Relaxed structures: SrAlGe

In SrAlGe, every Ge atom was replaced by Si, Ga or Sn. Each began in the structure of SrAlGe, and the atoms and the lattice relaxed within its symmetry.

SrAlGa (P-6m2), relaxed in PBEsol (VASP):
{"group": "P-6m2", "cell": {"a": 4.368, "c": 4.724}, "sites": [["Al", "1f", "2/3", "1/3", 0.5], ["Ga", "1d", "1/3", "2/3", 0.5], ["Sr", "1a", 0, 0, 0]]}

SrAlGa (P-6m2), relaxed in r2SCAN (VASP):
{"group": "P-6m2", "cell": {"a": 4.383, "c": 4.832}, "sites": [["Al", "1f", "2/3", "1/3", 0.5], ["Ga", "1d", "1/3", "2/3", 0.5], ["Sr", "1a", 0, 0, 0]]}

SrAlSn (P-6m2), held on the lattice of SrAlGe, relaxed in PBEsol (VASP):
{"group": "P-6m2", "cell": {"a": 4.287, "c": 4.661}, "sites": [["Al", "1f", "2/3", "1/3", 0.5], ["Sn", "1d", "1/3", "2/3", 0.5], ["Sr", "1a", 0, 0, 0]]}

SrAlSn (P-6m2), held on the lattice of SrAlGe, relaxed in r2SCAN (VASP):
{"group": "P-6m2", "cell": {"a": 4.295, "c": 4.779}, "sites": [["Al", "1f", "2/3", "1/3", 0.5], ["Sn", "1d", "1/3", "2/3", 0.5], ["Sr", "1a", 0, 0, 0]]}
